Relaxed structures from a DFT study of F on O's site in SiO2 (P3221)

They can include metastable forms and reference structures, such as a clean host or a free molecule. Learned potentials proposed many of the starting structures, and made any amorphous part.

A periodic cell (FO47Si24, charge -1), relaxed in r2SCAN:
72
Lattice="-4.9196 -8.521 0 -9.8392 0 0 0 0 -10.8317" pbc="T T T"
Si -8.387 -6.217 -10.757
Si -10.979 -2.123 -10.828
O -11.846 -6.118 -10.279
O -9.514 -1.864 -10.206
O -4.56 -1.734 -10.171
O -6.958 -5.85 -10.119
O -4.515 -6.774 -9.759
O -2.137 -2.65 -9.68
O -7.039 -2.536 -9.705
O -9.397 -6.709 -9.585
Si -10.9 -6.526 -9.032
Si -8.486 -2.297 -9.035
Si -3.566 -2.279 -8.992
Si -5.833 -6.212 -8.944
O -11.421 -7.904 -8.374
O -6.417 -7.595 -8.254
O -9.001 -3.654 -8.332
O -4.168 -3.602 -8.344
O -3.313 -1.031 -7.985
O -10.937 -5.366 -7.903
O -8.411 -1.13 -7.924
Si -5.327 -4.439 -7.402
Si -7.397 -8.378 -7.251
Si -12.407 -8.517 -7.244
Si -10.017 -4.235 -7.209
F -6.819 -5.222 -6.858
O -5.981 -3.013 -6.777
O -13.362 -7.378 -6.636
O -8.44 -7.355 -6.561
O -10.946 -3.044 -6.635
O -4.336 -4.952 -6.16
O -1.591 -0.527 -6.059
O -9.22 -4.864 -5.957
O -6.614 -0.609 -6.036
Si -3.721 -6.259 -5.484
Si -6.058 -2.041 -5.516
Si -8.578 -6.243 -5.399
Si -1.131 -1.941 -5.448
O -9.496 -1.798 -4.808
O -4.617 -1.783 -4.82
O -12.14 -5.976 -4.749
O -7.26 -6.027 -4.503
O -9.668 -6.851 -4.359
O -4.723 -6.842 -4.352
O -7.046 -2.589 -4.336
O -2.134 -2.416 -4.271
Si -11.078 -6.559 -3.673
Si -8.492 -2.348 -3.665
Si -6.093 -6.572 -3.555
Si -3.611 -2.231 -3.648
O -11.565 -7.968 -3.052
O -9.044 -3.723 -3.023
O -4.085 -3.638 -3.014
O -6.521 -7.977 -2.888
O -10.902 -5.492 -2.462
O -8.416 -1.263 -2.462
O -3.574 -1.116 -2.463
O -5.873 -5.472 -2.391
Si -9.955 -4.345 -1.839
Si -4.947 -4.29 -1.814
Si -7.506 -0.08 -1.848
Si -2.583 -0.048 -1.754
O -13.337 -7.435 -1.216
O -10.896 -3.205 -1.195
O -8.333 -7.379 -1.058
O -5.885 -3.165 -1.143
O -8.998 -4.913 -0.666
O -3.934 -4.886 -0.708
O -6.54 -0.669 -0.69
O -1.688 -0.745 -0.614
Si -13.332 -6.299 -0.059
Si -5.997 -2.026 -0.001

A periodic cell (FO107Si54, charge -1), relaxed in r2SCAN:
162
Lattice="7.3794 -4.2605 -10.8317 0 8.521 -10.8317 7.3794 4.2605 10.8317" pbc="T T T"
O 5.864 5.191 -19.052
O 8.779 5.398 -17.411
O 5.746 3.713 -16.873
Si 6.236 2.314 -16.255
O 7.706 2.52 -15.624
O 7.589 5.965 -15.132
Si 8.689 2.017 -14.449
Si 6.204 6.213 -14.355
Si 11.046 6.33 -14.438
O 8.152 0.63 -13.833
O 10.575 4.931 -13.782
O 5.762 4.797 -13.717
O 8.741 3.127 -13.274
O 11.172 7.442 -13.263
O 6.392 7.292 -13.164
Si 7.264 0 -12.638
Si 4.779 4.215 -12.581
Si 9.677 4.265 -12.618
O 6.336 1.13 -11.964
O 3.856 5.388 -11.97
O 8.764 5.406 -11.938
O 8.264 -0.611 -11.531
O 10.622 3.602 -11.489
O 3.272 7.891 -11.488
O 13.101 7.86 -11.475
O 5.674 3.6 -11.39
O 8.252 7.94 -11.426
Si 6.242 2.222 -10.774
Si 3.798 6.522 -10.822
Si 8.736 6.54 -10.788
O 5.255 6.771 -10.177
O 10.199 6.764 -10.158
O 7.689 2.504 -10.138
O 7.74 -2.519 -9.761
O 10.139 1.716 -9.669
O 2.804 6.02 -9.65
O 5.222 1.685 -9.642
O 12.66 5.987 -9.648
O 7.722 6.06 -9.625
Si 8.681 1.936 -8.976
Si 3.78 1.968 -8.983
Si 1.339 6.254 -9.022
Si 6.252 6.277 -9.003
Si 11.229 6.327 -8.989
Si 6.438 -1.951 -8.927
O 8.138 0.566 -8.381
O 5.733 4.895 -8.362
O 3.276 9.138 -8.389
O 8.187 9.159 -8.357
O 10.688 4.987 -8.276
O 3.857 3.132 -7.866
O 8.84 3.132 -7.882
O 1.4 7.382 -7.87
O 11.384 7.547 -7.949
O 6.304 7.402 -7.844
Si 6.957 -0.188 -7.38
Si 4.79 4.269 -7.205
Si 9.716 4.284 -7.194
Si 2.332 8.53 -7.223
Si 7.237 8.548 -7.199
Si 12.259 8.694 -7.21
F 5.483 -0.888 -6.795
O 6.376 1.298 -6.803
O 11.204 1.176 -6.594
O 3.835 5.417 -6.585
O 8.751 5.416 -6.559
O 13.671 5.452 -6.593
O 6.284 9.682 -6.562
O 11.223 9.715 -6.52
O 7.966 -0.686 -6.146
O 3.267 7.912 -6.057
O 0.755 3.68 -6.017
O 5.704 3.682 -6.015
O 10.634 3.671 -6.008
O 8.157 7.918 -6.028
O 3.054 -0.601 -5.904
Si 8.576 -1.981 -5.451
Si 6.258 2.234 -5.52
Si 1.295 2.286 -5.406
Si 11.146 2.269 -5.403
Si 3.78 6.528 -5.414
Si 8.686 6.533 -5.393
Si 3.717 -1.968 -5.346
O 2.77 2.487 -4.788
O 7.683 2.474 -4.781
O 12.61 2.489 -4.76
O 5.24 6.751 -4.767
O 10.146 6.763 -4.751
O 10.004 -1.681 -4.732
O 5.052 -1.753 -4.481
O 5.241 1.689 -4.364
O 12.616 6.061 -4.257
O 10.044 10.186 -4.279
O 5.105 10.325 -4.286
O 10.152 1.747 -4.243
O 2.778 6.04 -4.242
O 7.695 6.022 -4.224
Si 3.811 1.942 -3.67
Si 8.682 1.983 -3.619
Si 13.613 1.998 -3.59
Si 6.226 6.229 -3.598
Si 11.157 6.256 -3.597
Si 8.633 10.487 -3.599
O 3.282 0.561 -3.019
O 8.178 0.598 -2.96
O 5.712 4.838 -2.977
O 10.645 4.86 -2.966
O 8.106 9.097 -2.973
O 13.091 0.617 -2.946
O 3.895 3.045 -2.482
O 8.775 3.099 -2.445
O 13.687 3.119 -2.428
O 6.273 7.322 -2.406
O 11.212 7.346 -2.405
O 8.768 11.596 -2.429
Si 2.345 -0.028 -1.841
Si 7.286 -0.021 -1.766
Si 12.161 0.015 -1.767
Si 4.784 4.21 -1.813
Si 9.713 4.238 -1.794
Si 7.213 8.474 -1.786
O 1.432 1.149 -1.236
O 3.847 5.353 -1.165
O 8.766 5.383 -1.158
O 6.287 9.627 -1.152
O 6.327 1.116 -1.141
O 11.317 1.186 -1.057
O 5.728 3.615 -0.641
O 10.648 3.655 -0.614
O 8.178 7.88 -0.633
Si 1.377 2.253 -0.054
Si 6.271 2.246 0.014
Si 3.753 6.478 -0.001
Si 8.699 6.495 0.013
Si 6.258 10.753 0.004
Si 11.246 2.327 0.095
O 2.854 2.464 0.572
O 7.742 2.489 0.629
O 5.212 6.751 0.64
O 7.729 10.985 0.622
O 12.674 2.661 0.748
O 10.151 6.713 0.675
O 5.29 1.761 1.204
O 10.21 1.818 1.238
O 7.678 6.016 1.169
Si 3.802 1.996 1.792
Si 8.725 2.019 1.828
Si 6.221 6.273 1.807
O 5.702 4.892 2.451
O 10.626 4.873 2.537
O 8.186 9.14 2.465
O 3.828 3.13 2.944
O 8.714 3.147 2.985
O 6.295 7.402 2.966
Si 4.746 4.281 3.599
Si 7.223 8.548 3.622
Si 9.639 4.277 3.671
O 8.693 5.462 4.228
O 5.673 3.668 4.77
Si 6.165 2.283 5.429
O 7.593 2.516 6.126
O 7.693 6.027 6.6

A periodic cell (FO47Si24, charge -1), relaxed in r2SCAN:
72
Lattice="-4.9196 -8.521 0 -9.8392 0 0 0 0 -10.8317" pbc="T T T"
Si -8.405 -6.22 -10.785
Si -11.024 -2.166 -10.805
O -11.858 -6.127 -10.271
O -9.569 -1.927 -10.153
O -4.577 -1.668 -10.182
O -6.983 -5.822 -10.15
O -4.532 -6.676 -9.698
O -2.201 -2.717 -9.686
O -7.055 -2.513 -9.721
O -9.404 -6.754 -9.622
Si -10.895 -6.546 -9.04
Si -8.488 -2.311 -9.016
Si -3.618 -2.284 -9.006
Si -5.899 -6.17 -8.941
O -11.422 -7.913 -8.364
O -4.304 -3.583 -8.406
O -6.481 -7.57 -8.288
O -8.917 -3.689 -8.289
O -3.314 -1.062 -7.979
O -10.891 -5.381 -7.917
O -8.43 -1.123 -7.925
Si -7.4 -8.396 -7.264
Si -5.369 -4.423 -7.347
Si -12.429 -8.508 -7.238
Si -9.97 -4.267 -7.198
O -13.377 -7.354 -6.651
O -6.046 -2.997 -6.75
O -10.894 -3.065 -6.644
O -8.429 -7.388 -6.538
F -6.613 -5.293 -6.521
O -4.194 -4.861 -6.244
O -1.548 -0.539 -6.109
O -6.661 -0.597 -6.011
O -9.194 -4.913 -5.942
Si -3.747 -6.209 -5.526
Si -6.094 -2.022 -5.489
Si -10.949 -1.948 -5.473
Si -8.647 -6.319 -5.353
O -9.495 -1.789 -4.793
O -4.639 -1.768 -4.823
O -12.214 -5.94 -4.714
O -4.835 -6.758 -4.463
O -9.819 -6.947 -4.435
O -7.437 -6.138 -4.316
O -7.055 -2.563 -4.282
O -2.143 -2.415 -4.322
Si -11.163 -6.573 -3.671
Si -3.603 -2.206 -3.673
Si -8.515 -2.344 -3.634
Si -6.118 -6.569 -3.526
O -11.695 -7.956 -3.042
O -9.071 -3.731 -3.023
O -4.065 -3.6 -3.007
O -6.379 -7.992 -2.802
O -10.911 -5.513 -2.471
O -3.527 -1.07 -2.514
O -5.857 -5.434 -2.406
O -8.478 -1.282 -2.406
Si -9.986 -4.353 -1.844
Si -4.935 -4.259 -1.818
Si -7.585 -0.077 -1.812
Si -2.536 -0.047 -1.744
O -13.414 -7.446 -1.151
O -10.929 -3.209 -1.206
O -8.303 -7.356 -1.105
O -5.873 -3.135 -1.144
O -9.044 -4.913 -0.659
O -3.923 -4.868 -0.718
O -6.569 -0.644 -0.691
O -1.734 -0.77 -0.554
Si -13.355 -6.273 -0.03
Si -6.008 -1.996 -0.005

A periodic cell (FO107Si54, charge -1), relaxed in r2SCAN:
162
Lattice="7.3794 -4.2605 -10.8317 0 8.521 -10.8317 7.3794 4.2605 10.8317" pbc="T T T"
O 5.824 5.196 -19.091
O 8.77 5.384 -17.41
O 5.759 3.713 -16.905
Si 6.235 2.315 -16.278
O 7.699 2.527 -15.635
O 7.497 6.051 -15.228
O 4.898 6.718 -15.173
Si 8.671 2.013 -14.454
Si 11.019 6.306 -14.426
Si 6.169 6.223 -14.349
O 8.122 0.622 -13.861
O 10.541 4.91 -13.775
O 5.839 4.783 -13.69
O 8.714 3.106 -13.263
O 11.174 7.413 -13.251
O 6.388 7.299 -13.163
Si 7.248 -0.007 -12.656
Si 4.791 4.222 -12.601
Si 9.646 4.248 -12.606
O 6.337 1.129 -11.966
O 3.869 5.412 -12.018
O 8.737 5.394 -11.926
O 8.264 -0.619 -11.565
O 10.605 3.593 -11.487
O 3.273 7.903 -11.477
O 13.095 7.851 -11.476
O 5.624 3.584 -11.381
O 8.251 7.935 -11.428
Si 6.234 2.222 -10.777
Si 3.799 6.518 -10.843
Si 8.728 6.535 -10.781
O 7.683 2.544 -10.161
O 5.25 6.759 -10.184
O 10.2 6.755 -10.168
O 7.725 -2.477 -9.75
O 10.118 1.709 -9.677
O 2.799 6.001 -9.68
O 5.225 1.672 -9.642
O 12.648 5.992 -9.628
O 7.717 6.072 -9.61
Si 8.658 1.944 -8.998
Si 3.783 1.963 -8.99
Si 1.34 6.238 -9.034
Si 6.242 6.285 -8.999
Si 11.208 6.323 -8.981
Si 6.398 -1.935 -8.943
O 8.07 0.574 -8.454
O 3.271 9.136 -8.388
O 8.193 9.157 -8.351
O 5.727 4.906 -8.349
O 10.656 4.986 -8.273
O 3.853 3.136 -7.881
O 8.815 3.11 -7.871
O 1.405 7.365 -7.881
O 6.276 7.427 -7.857
O 11.357 7.547 -7.948
Si 6.971 -0.195 -7.369
Si 4.781 4.268 -7.204
Si 9.682 4.278 -7.196
Si 2.324 8.52 -7.227
Si 7.227 8.553 -7.202
Si 12.249 8.692 -7.224
O 6.335 1.273 -6.813
O 11.177 1.196 -6.62
O 3.823 5.409 -6.577
O 8.703 5.396 -6.555
O 13.678 5.448 -6.608
O 6.3 9.707 -6.565
F 5.692 -1.001 -6.547
O 11.23 9.717 -6.522
O 8.128 -0.628 -6.24
O 3.26 7.905 -6.058
O 0.747 3.671 -6.022
O 5.688 3.663 -6.019
O 10.606 3.676 -6.008
O 8.128 7.902 -6.031
O 3.084 -0.605 -5.917
Si 8.576 -1.956 -5.485
Si 6.235 2.212 -5.528
Si 1.285 2.28 -5.405
Si 11.127 2.271 -5.414
Si 3.768 6.523 -5.409
Si 8.662 6.521 -5.396
Si 3.658 -2 -5.331
O 7.667 2.447 -4.801
O 2.754 2.492 -4.779
O 12.596 2.477 -4.774
O 5.227 6.745 -4.757
O 10.131 6.753 -4.777
O 9.969 -1.691 -4.697
O 5.222 1.675 -4.365
O 9.906 10.132 -4.373
O 10.142 1.741 -4.25
O 12.606 6.066 -4.286
O 5.051 10.274 -4.313
O 2.765 6.038 -4.236
O 7.683 6.022 -4.213
Si 3.795 1.938 -3.667
Si 8.669 1.981 -3.632
Si 13.594 1.988 -3.598
Si 6.212 6.217 -3.588
Si 11.151 6.268 -3.624
Si 8.564 10.48 -3.594
O 3.251 0.563 -3.016
O 13.077 0.606 -2.952
O 5.695 4.819 -2.985
O 10.654 4.881 -2.964
O 8.036 9.091 -2.97
O 8.169 0.608 -2.949
O 3.887 3.031 -2.47
O 8.757 3.124 -2.487
O 11.211 7.384 -2.457
O 13.664 3.111 -2.436
O 6.247 7.288 -2.376
O 8.784 11.562 -2.413
Si 2.333 -0.037 -1.83
Si 7.279 -0.018 -1.759
Si 12.153 0.002 -1.77
Si 4.775 4.202 -1.81
Si 9.7 4.249 -1.818
Si 7.175 8.457 -1.768
O 1.398 1.122 -1.221
O 3.836 5.345 -1.165
O 8.753 5.389 -1.175
O 6.317 1.114 -1.129
O 11.301 1.172 -1.066
O 6.245 9.6 -1.124
O 5.723 3.614 -0.638
O 10.618 3.643 -0.638
O 8.167 7.877 -0.629
Si 1.361 2.252 -0.062
Si 6.264 2.246 0.022
Si 3.739 6.47 -0.001
Si 8.689 6.487 0.009
Si 6.242 10.744 0.016
Si 11.225 2.323 0.074
O 2.843 2.45 0.557
O 7.737 2.486 0.633
O 5.196 6.748 0.643
O 7.717 10.972 0.621
O 12.656 2.675 0.714
O 10.141 6.693 0.673
O 5.281 1.767 1.213
O 10.203 1.812 1.228
O 7.662 6 1.157
Si 3.786 1.994 1.786
Si 8.723 2.015 1.828
Si 6.209 6.264 1.804
O 5.686 4.886 2.452
O 10.647 4.865 2.543
O 8.198 9.124 2.461
O 3.795 3.136 2.93
O 8.723 3.146 2.982
O 6.294 7.395 2.958
Si 4.711 4.284 3.591
Si 7.225 8.539 3.612
Si 9.65 4.273 3.67
O 8.702 5.454 4.23
O 5.611 3.667 4.779
Si 6.117 2.287 5.436
O 7.505 2.573 6.187
O 7.677 6.019 6.594

A periodic cell (FO47Si24, charge -1), relaxed in r2SCAN:
72
Lattice="-4.9196 -8.521 0 -9.8392 0 0 0 0 -10.8317" pbc="T T T"
Si -6.039 -2.008 -10.817
Si -8.446 -6.192 -10.715
O -11.975 -6.104 -10.235
O -9.497 -1.79 -10.237
O -4.59 -1.744 -10.168
O -7.05 -5.832 -10.01
O -4.652 -6.797 -9.728
O -7.061 -2.53 -9.675
O -2.119 -2.538 -9.703
O -9.503 -6.711 -9.602
Si -10.994 -6.521 -9.024
Si -8.527 -2.289 -9.043
Si -3.553 -2.24 -9.009
Si -5.938 -6.201 -8.825
O -11.491 -7.911 -8.374
O -9.114 -3.638 -8.387
O -4.057 -3.591 -8.337
O -6.438 -7.647 -8.19
O -3.374 -1.026 -7.96
O -11.007 -5.373 -7.882
O -8.455 -1.159 -7.895
Si -5.201 -4.446 -7.46
F -7.02 -5.351 -7.254
Si -7.454 -8.397 -7.202
Si -10.075 -4.229 -7.225
Si -7.504 -0.043 -7.226
O -5.981 -3.147 -6.755
O -10.998 -3.047 -6.617
O -13.364 -7.459 -6.546
O -8.531 -7.396 -6.525
O -4.339 -5.017 -6.159
O -6.569 -0.692 -6.087
O -9.239 -4.845 -5.99
O -1.666 -0.548 -5.999
Si -6.045 -2.119 -5.531
Si -3.695 -6.294 -5.445
Si -8.58 -6.212 -5.428
Si -1.162 -1.959 -5.417
O -12.098 -5.982 -4.755
O -4.613 -1.851 -4.822
O -9.514 -1.81 -4.805
O -7.168 -5.971 -4.687
O -7.06 -2.619 -4.356
O -4.681 -6.807 -4.267
O -9.596 -6.748 -4.27
O -2.135 -2.445 -4.217
Si -8.49 -2.338 -3.67
Si -11.046 -6.509 -3.635
Si -6.116 -6.512 -3.6
Si -3.618 -2.237 -3.615
O -11.532 -7.911 -2.997
O -6.63 -7.893 -2.95
O -9.024 -3.702 -2.992
O -4.092 -3.627 -2.949
O -8.393 -1.22 -2.501
O -3.602 -1.083 -2.465
O -10.932 -5.423 -2.439
O -5.975 -5.402 -2.433
Si -7.543 -8.508 -1.774
Si -9.963 -4.297 -1.815
Si -5.022 -4.271 -1.796
Si -7.521 -0.04 -1.832
O -13.397 -7.432 -1.198
O -10.895 -3.133 -1.206
O -5.954 -3.127 -1.147
O -8.363 -7.341 -1.031
O -4.07 -4.907 -0.667
O -1.665 -0.663 -0.671
O -6.584 -0.642 -0.655
O -9.036 -4.875 -0.625
Si -13.461 -6.318 -0.013
Si -10.965 -2.031 -0.028

A periodic cell (FO47Si24, charge +1), relaxed in HSE06:
72
Lattice="-4.9196 -8.521 0 -9.8392 0 0 0 0 -10.8317" pbc="T T T"
O -11.982 -6.021 -10.211
O -7.104 -5.98 -10.18
O -9.523 -1.766 -10.184
O -4.623 -1.772 -10.209
O -9.533 -6.757 -9.664
O -7.065 -2.545 -9.663
O -2.143 -2.512 -9.713
O -4.597 -6.675 -9.634
Si -6.086 -6.579 -9.134
Si -3.583 -2.228 -9.081
Si -10.996 -6.518 -9.031
Si -8.523 -2.283 -9.027
O -11.521 -7.9 -8.4
O -9.043 -3.659 -8.37
O -4.103 -3.617 -8.395
O -6.571 -7.792 -8.267
O -10.944 -5.395 -7.878
F -5.99 -5.29 -7.939
O -8.441 -1.165 -7.868
O -3.501 -1.115 -7.92
Si -7.544 -8.517 -7.175
Si -9.998 -4.27 -7.22
Si -4.955 -4.131 -7.168
Si -7.517 -0.013 -7.236
O -13.393 -7.409 -6.592
O -10.937 -3.129 -6.581
O -5.986 -3.102 -6.563
O -8.518 -7.416 -6.541
O -4.162 -4.952 -6.092
O -9.072 -4.908 -6.063
O -6.572 -0.604 -6.069
O -1.679 -0.634 -6.05
Si -13.453 -6.323 -5.409
Si -8.568 -6.279 -5.389
Si -10.991 -2.018 -5.41
Si -6.067 -1.962 -5.385
O -12.009 -6.043 -4.776
O -7.086 -6.05 -4.798
O -9.532 -1.777 -4.784
O -4.598 -1.748 -4.774
O -4.633 -6.785 -4.262
O -2.157 -2.51 -4.25
O -9.553 -6.757 -4.211
O -7.07 -2.483 -4.25
Si -11.018 -6.516 -3.588
Si -6.09 -6.536 -3.621
Si -8.537 -2.268 -3.614
Si -3.605 -2.257 -3.598
O -6.602 -7.914 -2.972
O -9.038 -3.666 -2.993
O -4.154 -3.641 -2.992
O -11.548 -7.885 -2.934
O -6.014 -5.412 -2.467
O -10.959 -5.377 -2.449
O -8.483 -1.156 -2.448
O -3.531 -1.158 -2.42
Si -5.079 -4.268 -1.832
Si -9.994 -4.247 -1.833
Si -7.555 -0.021 -1.79
Si -2.6 -0.002 -1.798
O -8.448 -7.371 -1.157
O -10.899 -3.069 -1.213
O -6.013 -3.142 -1.167
O -13.427 -7.424 -1.119
O -4.133 -4.889 -0.675
O -9.084 -4.871 -0.65
O -6.62 -0.645 -0.635
O -1.662 -0.583 -0.612
Si -13.429 -6.248 -0.027
Si -8.573 -6.249 -0.018
Si -10.966 -1.988 -0.025
Si -6.087 -2.025 -0.009

A periodic cell (FO47Si24, net moment 1 μB), relaxed in HSE06:
72
Lattice="-4.9196 -8.521 0 -9.8392 0 0 0 0 -10.8317" pbc="T T T"
Si -8.496 -6.34 -10.829
O -7.02 -6.187 -10.206
O -11.885 -5.914 -10.234
O -9.586 -1.779 -10.197
O -4.627 -1.768 -10.182
Si -5.941 -7.299 -9.676
O -2.183 -2.579 -9.677
O -7.103 -2.455 -9.68
O -9.5 -6.766 -9.642
O -4.477 -6.583 -9.615
Si -10.957 -6.471 -9.034
Si -8.556 -2.221 -9.034
Si -3.615 -2.246 -9.023
O -11.556 -7.832 -8.419
O -9.04 -3.591 -8.35
O -4.173 -3.585 -8.319
O -6.366 -7.899 -8.235
O -10.892 -5.374 -7.857
O -8.495 -1.066 -7.908
O -3.47 -1.075 -7.928
F -6.079 -5.25 -7.75
Si -12.485 -8.446 -7.254
Si -7.45 -8.495 -7.214
Si -9.972 -4.23 -7.203
Si -5.106 -4.17 -7.156
O -13.412 -7.316 -6.588
O -8.396 -7.328 -6.64
O -10.926 -3.106 -6.558
O -6.08 -3.041 -6.571
O -6.634 -0.541 -6.087
O -9.048 -4.856 -6.04
O -4.208 -4.844 -6.009
O -1.728 -0.63 -5.98
Si -8.532 -6.26 -5.445
Si -3.661 -6.236 -5.398
Si -1.187 -2.015 -5.375
Si -6.121 -1.91 -5.425
O -4.627 -1.728 -4.863
O -12.047 -5.991 -4.749
O -7.115 -6.006 -4.724
O -9.583 -1.77 -4.713
O -9.582 -6.827 -4.36
O -4.659 -6.772 -4.248
O -2.205 -2.545 -4.242
O -7.089 -2.387 -4.231
Si -10.999 -6.548 -3.655
Si -3.685 -2.272 -3.674
Si -6.107 -6.539 -3.584
Si -8.547 -2.224 -3.568
O -4.256 -3.641 -3.056
O -11.538 -7.919 -3.008
O -6.643 -7.926 -2.968
O -8.992 -3.632 -2.931
O -10.823 -5.462 -2.481
O -3.662 -1.145 -2.528
O -6.008 -5.454 -2.391
O -8.505 -1.105 -2.405
Si -2.682 -0.07 -1.854
Si -12.438 -8.503 -1.804
Si -9.906 -4.332 -1.803
Si -5.083 -4.266 -1.821
O -8.514 -7.477 -1.145
O -13.316 -7.331 -1.134
O -10.893 -3.265 -1.126
O -6.016 -3.147 -1.139
O -1.769 -0.82 -0.768
O -8.952 -4.948 -0.66
O -4.046 -4.821 -0.716
O -6.566 -0.623 -0.674
Si -13.349 -6.165 -0.014
Si -11.023 -2.112 -0.021
Si -6.078 -2.002 -0.005

A periodic cell (FO47Si24, charge -1), relaxed in HSE06:
72
Lattice="-4.9196 -8.521 0 -9.8392 0 0 0 0 -10.8317" pbc="T T T"
Si -8.404 -6.214 -10.752
Si -6.033 -2.051 -10.822
O -11.894 -6.151 -10.305
O -9.531 -1.841 -10.162
O -4.607 -1.739 -10.159
O -6.985 -5.855 -10.098
O -4.56 -6.779 -9.746
O -7.068 -2.557 -9.691
O -2.168 -2.644 -9.744
O -9.434 -6.683 -9.597
Si -10.939 -6.511 -9.056
Si -8.5 -2.287 -9.007
Si -3.58 -2.292 -9.019
Si -5.854 -6.191 -8.922
O -11.426 -7.881 -8.364
O -4.146 -3.635 -8.38
O -9.032 -3.63 -8.301
O -6.439 -7.555 -8.204
O -10.99 -5.33 -7.957
O -3.298 -1.04 -8.028
O -8.392 -1.119 -7.907
Si -5.324 -4.381 -7.386
Si -7.418 -8.394 -7.255
Si -12.406 -8.491 -7.234
Si -10.058 -4.245 -7.217
F -6.841 -4.969 -6.899
O -5.806 -2.867 -6.792
O -13.378 -7.36 -6.65
O -8.487 -7.397 -6.57
O -10.991 -3.073 -6.621
O -4.353 -4.947 -6.154
O -1.624 -0.557 -6.071
O -9.281 -4.925 -5.987
O -6.624 -0.549 -6.007
Si -3.745 -6.257 -5.49
Si -6.04 -1.975 -5.508
Si -8.634 -6.286 -5.414
Si -1.176 -1.966 -5.446
O -9.546 -1.821 -4.805
O -12.171 -5.985 -4.739
O -4.663 -1.679 -4.714
O -7.277 -6.055 -4.588
O -4.751 -6.844 -4.367
O -7.079 -2.594 -4.413
O -9.695 -6.853 -4.34
O -2.188 -2.423 -4.277
Si -11.105 -6.536 -3.657
Si -8.499 -2.353 -3.701
Si -6.129 -6.56 -3.596
Si -3.635 -2.207 -3.605
O -11.572 -7.927 -3.001
O -9.011 -3.731 -3.037
O -4.12 -3.619 -3.003
O -6.566 -7.945 -2.904
O -10.919 -5.435 -2.485
O -8.405 -1.262 -2.511
O -5.927 -5.441 -2.45
O -3.546 -1.134 -2.395
Si -9.937 -4.326 -1.854
Si -4.985 -4.301 -1.827
Si -7.528 -0.092 -1.845
Si -2.567 -0.034 -1.735
O -13.396 -7.491 -1.197
O -10.844 -3.163 -1.212
O -5.914 -3.195 -1.121
O -8.337 -7.395 -1.025
O -8.998 -4.922 -0.688
O -3.982 -4.942 -0.743
O -6.58 -0.705 -0.693
O -1.631 -0.706 -0.618
Si -13.385 -6.338 -0.063
Si -10.967 -2.101 -0.006

A periodic cell (FO47Si24, charge +1), relaxed in DD-RSH-CAM:
72
Lattice="-4.9196 -8.521 0 -9.8392 0 0 0 0 -10.8317" pbc="T T T"
O -12.047 -6.034 -10.156
O -4.686 -1.787 -10.15
O -7.164 -5.998 -10.122
O -9.589 -1.784 -10.129
O -2.209 -2.498 -9.765
O -9.596 -6.741 -9.717
O -4.664 -6.657 -9.684
O -7.128 -2.531 -9.715
Si -6.109 -6.548 -9.117
Si -3.599 -2.197 -9.077
Si -11.012 -6.491 -9.03
Si -8.54 -2.258 -9.027
O -11.503 -7.838 -8.346
O -9.025 -3.598 -8.317
O -4.087 -3.551 -8.341
O -6.552 -7.725 -8.212
F -5.939 -5.245 -7.992
O -3.453 -1.062 -7.974
O -10.899 -5.347 -7.93
O -8.396 -1.119 -7.924
Si -7.509 -8.512 -7.18
Si -9.967 -4.27 -7.219
Si -4.931 -4.141 -7.167
Si -7.485 -0.015 -7.236
O -13.345 -7.458 -6.538
O -8.474 -7.466 -6.49
O -10.892 -3.176 -6.527
O -5.941 -3.151 -6.513
O -4.146 -5.015 -6.159
O -9.055 -4.973 -6.118
O -6.55 -0.671 -6.124
O -1.662 -0.695 -6.109
Si -13.473 -6.345 -5.414
Si -8.582 -6.308 -5.393
Si -11.007 -2.042 -5.412
Si -6.08 -1.992 -5.389
O -12.076 -6.058 -4.726
O -7.149 -6.063 -4.741
O -9.594 -1.791 -4.731
O -4.66 -1.763 -4.721
O -4.696 -6.769 -4.319
O -9.617 -6.742 -4.268
O -7.132 -2.467 -4.306
O -2.22 -2.492 -4.305
Si -11.036 -6.489 -3.592
Si -6.103 -6.508 -3.622
Si -8.551 -2.241 -3.615
Si -3.62 -2.231 -3.598
O -11.533 -7.821 -2.879
O -6.582 -7.85 -2.919
O -9.019 -3.604 -2.942
O -4.135 -3.581 -2.935
O -5.969 -5.365 -2.521
O -10.915 -5.333 -2.504
O -8.438 -1.107 -2.502
O -3.485 -1.112 -2.473
Si -5.048 -4.269 -1.83
Si -9.963 -4.249 -1.834
Si -7.525 -0.019 -1.79
Si -2.569 0 -1.798
O -10.854 -3.118 -1.158
O -13.382 -7.471 -1.064
O -8.4 -7.417 -1.099
O -5.965 -3.191 -1.109
O -4.116 -4.956 -0.728
O -9.065 -4.936 -0.705
O -6.603 -0.707 -0.69
O -1.643 -0.643 -0.665
Si -13.445 -6.278 -0.023
Si -8.584 -6.276 -0.016
Si -6.101 -2.05 -0.007
Si -10.985 -2.015 -0.023
